Orthorhombic MoZnB4 from first principles

MoZnB4 was derived from MoAlB4 (Immm) by replacing Al by Zn.

Method
The geometry is from PBEsol (420 eV cutoff) under symmetry constraints. Values from the hybrid HSE06 follow a separate relaxation.

Computing times, on virtual CPUs of a shared AMD EPYC server
Method | k-points | One run
PBEsol | 15×15×15 | 71 s on 1 CPU
r2SCAN | 15×15×15 | 97 s on 1 CPU
HSE06 | 12×12×12 | 32 s on 8 CPUs
One run is the wall time to compute the 6-atom cell from scratch, at fixed geometry with those k-points, plus any analysis of its bands, orbitals and charges, which differs between methods.

The plasma energy is the unscreened one, from the bands' slopes on the Fermi surface, which was sampled on a fine grid of its own, and not on the k-mesh. It is not the plasmon's energy, which is shifted by transitions between bands. Among metals that have been measured, Drude fits to optical data mostly come within 10% of such values for simple and noble metals. They are up to about 40% lower for transition metals and their compounds, and lower still for strongly correlated ones. The mean over directions is a root mean square. The resistivity is only the part that phonons cause in a perfect, ordered crystal, by the Boltzmann equation with harmonic phonons and no thermal expansion. In tests, half of 74 compounds measured 1.1 to 2 times r2SCAN's value, or 1.2 to 2.1 times PBEsol's, in part from their defects. A quarter measured more, carbides often several times as much, and a few about a third less than was computed. The mean over directions is the inverse of the mean conductivity, and is near a polycrystal's value. HSE06 tends to make a metal's bands too wide and its moments too large, so a GGA is often nearer to measurement.

Structure
The crystal is orthorhombic (Immm). Its primitive cell in fractional coordinates:
a, b, c = 4.504, 4.504, 4.504 Å; α, β, γ = 141.22°, 109.48°, 83.51°
B 0.5859 0.2487 0.3372
B 0.4141 0.7513 0.6628
B 0.9115 0.2487 0.6628
B 0.0885 0.7513 0.3372
Zn 0.5 0.5 0
Mo 0 0 0

Properties
Formation energy (eV/atom): PBEsol gives −0.033, HSE06 gives −0.022
Volume per atom (Å³): PBEsol gives 8.71, HSE06 gives 8.77
Resistivity from phonons at 300 K (mean over directions), in μΩ cm: PBEsol gives 32.5
Drude plasma energy (mean over directions), in eV: PBEsol gives 4.15

It has no band gap in PBEsol, and the states at the Fermi level are mainly Mo d and B p. It has none in HSE06 either.

Stability
At 0 K, PBEsol finds no imaginary vibration in a supercell of 750 atoms, though r2SCAN in a DFT program finds an imaginary vibration in a supercell of 750 atoms, which may only come from too few k-points.